Relaxed structures: TaSi2

The amount of Zr in TaSi2 was varied, by putting it in place of one Ta atom in cells of 48, 24 and 12 atoms. In each cell the atoms and the lattice relaxed.

Zr substituting for Ta in TaSi2 (Fddd), 6.25% Zr, relaxed in PBE:
{"group": "F222", "cell": {"a": 9.638, "b": 17.063, "c": 17.364}, "sites": [["Si", "8f", 0, 0.0751, 0.5], ["Si", "8f", 0, 0.0751, 0], ["Si", "8i", 0.25, 0.0751, 0.25], ["Si", "8i", 0.25, 0.0753, 0.75], ["Si", "16k", 0.0025, 0.1743, 0.7501], ["Si", "16k", 0.1233, 0.2005, 0.1237], ["Si", "16k", 0.1247, 0.0498, 0.625], ["Si", "16k", 0.1251, 0.0493, 0.1249], ["Si", "16k", 0.1256, 0.2002, 0.6249], ["Si", "16k", 0.2499, 0.1744, 0.5001], ["Ta", "4d", 0.25, 0.25, 0.75], ["Ta", "8e", 0.25, 0, 0.5], ["Ta", "8f", 0, 0.2499, 0], ["Ta", "8g", 0, 0, 0.2499], ["Ta", "16k", 0.1245, 0.1252, 0.3752], ["Ta", "16k", 0.1258, 0.1243, 0.8754], ["Zr", "4c", 0.25, 0.25, 0.25]]}

Zr substituting for Ta in TaSi2 (Fddd), 12.5% Zr, relaxed in PBE:
{"group": "I222", "cell": {"a": 8.504, "b": 8.72, "c": 9.677}, "sites": [["Si", "4e", 0.1501, 0.5, 0.5], ["Si", "4f", 0.1526, 0.5, 0], ["Si", "8k", 0.0984, 0.2528, 0.8732], ["Si", "8k", 0.0984, 0.25, 0.3755], ["Si", "8k", 0.1514, 0.0008, 0.7472], ["Ta", "2c", 0, 0, 0.5], ["Ta", "4j", 0, 0.5, 0.2508], ["Ta", "8k", 0.2485, 0.2491, 0.1248], ["Zr", "2a", 0, 0, 0]]}

Zr substituting for Ta in TaSi2 (Fddd), 25% Zr, relaxed in PBE:
{"group": "C222", "cell": {"a": 8.515, "b": 8.751, "c": 4.879}, "sites": [["Si", "4e", 0.1521, 0, 0], ["Si", "4f", 0.1513, 0.5, 0.5], ["Si", "8l", 0.0977, 0.2528, 0.2474], ["Ta", "2b", 0, 0.5, 0], ["Ta", "4k", 0.25, 0.25, 0.7491], ["Zr", "2d", 0, 0, 0.5]]}
